Relaxed structures: HfWO4

Films of HfWO4 with (010) faces were cut to different thicknesses. Each has the bulk's composition, and bare surfaces. Indices refer to the conventional cell of the ordered crystal (Cmmm). On the tetragonal axes of the simpler crystal in which Hf and W aren't told apart, (010) is of the type {110}. The in-plane lattice was held at the bulk's, and all atoms relaxed.

HfWO4 (Cmmm), relaxed in r2SCAN (VASP):
{"group": "Cmmm", "cell": {"a": 6.764, "b": 6.934, "c": 3.049}, "sites": [["Hf", "2a", 0, 0, 0], ["O", "4h", 0.2037, 0, 0.5], ["O", "4i", 0, 0.3002, 0], ["W", "2c", 0, 0.5, 0.5]]}

The (010) surface of HfWO4 (Cmmm), 3.5 Å film, relaxed in r2SCAN (VASP):
6
Lattice="3.0492 0 0 0 6.764 0 0 0 15.7826" pbc="T T F"
O 0 0 6.674
W 1.525 0 7.891
O 1.525 2.048 7.891
Hf 0 3.382 7.891
O 1.525 4.716 7.891
O 0 0 9.109

The (010) surface of HfWO4 (Cmmm), 6.9 Å film, relaxed in r2SCAN (VASP):
12
Lattice="3.0492 0 0 0 6.764 0 0 0 19.2559" pbc="T T F"
O 0 0 6.521
W 1.525 0 7.602
O 1.525 2.09 7.768
O 1.525 4.674 7.768
Hf 0 3.382 8.191
O 0 0 9.108
O 0 3.382 10.148
Hf 0 0 11.064
O 1.525 1.292 11.488
O 1.525 5.472 11.488
W 1.525 3.382 11.654
O 0 3.382 12.734

The (010) surface of HfWO4 (Cmmm), 10.4 Å film, relaxed in r2SCAN (VASP):
18
Lattice="3.0492 0 0 0 6.764 0 0 0 22.7291" pbc="T T F"
O 0 0 6.664
O 1.525 2.073 7.717
O 1.525 4.691 7.717
W 1.525 0 7.761
Hf 0 3.382 8.023
O 0 0 9.221
O 0 3.382 9.947
Hf 0 0 11.365
O 1.525 1.365 11.365
W 1.525 3.382 11.365
O 1.525 5.399 11.365
O 0 3.382 12.782
O 0 0 13.508
Hf 0 3.382 14.706
W 1.525 0 14.968
O 1.525 2.073 15.012
O 1.525 4.691 15.012
O 0 0 16.065

The (010) surface of HfWO4 (Cmmm), 13.9 Å film, relaxed in r2SCAN (VASP):
24
Lattice="3.0492 0 0 0 6.764 0 0 0 26.2023" pbc="T T F"
O 0 0 6.583
W 1.525 0 7.68
O 1.525 2.078 7.732
O 1.525 4.686 7.732
Hf 0 3.382 8.099
O 0 0 9.134
O 0 3.382 10.028
Hf 0 0 11.231
O 1.525 1.375 11.323
O 1.525 5.389 11.323
W 1.525 3.382 11.491
O 0 3.382 12.865
O 0 0 13.337
W 1.525 0 14.711
O 1.525 2.007 14.879
O 1.525 4.757 14.879
Hf 0 3.382 14.971
O 0 0 16.174
O 0 3.382 17.069
Hf 0 0 18.103
O 1.525 1.304 18.471
W 1.525 3.382 18.523
O 1.525 5.46 18.471
O 0 3.382 19.619
